Crystal record: Ti2W2C3N (Fmm2)

Ti2W2C3N was modelled from NbWN2 (Pmm2; itself made from WN by substitution) by replacing 75% of the N by C in an ordered pattern, then replacing Nb by Ti.

PBE: plane-wave DFT (VASP), gave the structure
MACE-MPA-0: machine-learned potential, relaxed for itself
r2SCAN: meta-GGA DFT (VASP), at the PBE geometry

Computing times, on virtual CPUs of a shared server
Method | k-points | Work | Runs | Total CPU time
PBE (VASP) | 9×9×9 | 3 cells of 8 atoms, relaxed | 16 | 71 min
r2SCAN (VASP) | 9×9×9 | 3 cells of 8 atoms, fixed geometry | 3 | 32 min
MACE-MPA-0 | n/a | 3 cells of 8 atoms, relaxed, some with phonons and elastic constants | 124 | 2.2 min
This crystal was computed as one of a series. A total includes any relaxation, mostly from another method's geometry, and further runs for band edges, spin states, other properties or references, whose cells and meshes can differ.

The formation energy's elemental references include diamond-cubic C. The density of states is a broadened average over interpolated bands, and can be 20% or more from the value at the Fermi level itself. The spins were started parallel, and another order may lie lower.

The crystal is orthorhombic (Fmm2). Its primitive cell in extended XYZ format, in Å:
8
Lattice="2.934 -2.7983 0 -2.934 -2.7983 0 0 2.7983 -5.134" pbc="T T T"
C -1.433 -2.798 -0.905
C 1.433 -2.798 -0.905
C 0 0 -3.391
N 0 -2.798 -3.379
Ti 0 -4.2 -0.033
Ti 0 -1.396 -0.033
W -1.467 -1.399 -2.522
W 1.467 -1.399 -2.522

At 0 K, MACE-MPA-0 finds no imaginary vibration in a supercell of 64 atoms.

Property | PBE | MACE-MPA-0 | r2SCAN
Formation energy (eV/atom) | −0.327 | −0.371 | n/a
Spin moment per atom (μB) | 0.07 | n/a | 0.19
Volume per atom (Å³) | 10.54 | 10.31 | n/a
Bulk modulus (GPa) | n/a | 331 | n/a
Density of states at E_F (states/eV per atom) | 0.74 | n/a | 0.51

It has no band gap in PBE, and the states at the Fermi level are mainly Ti d and W d.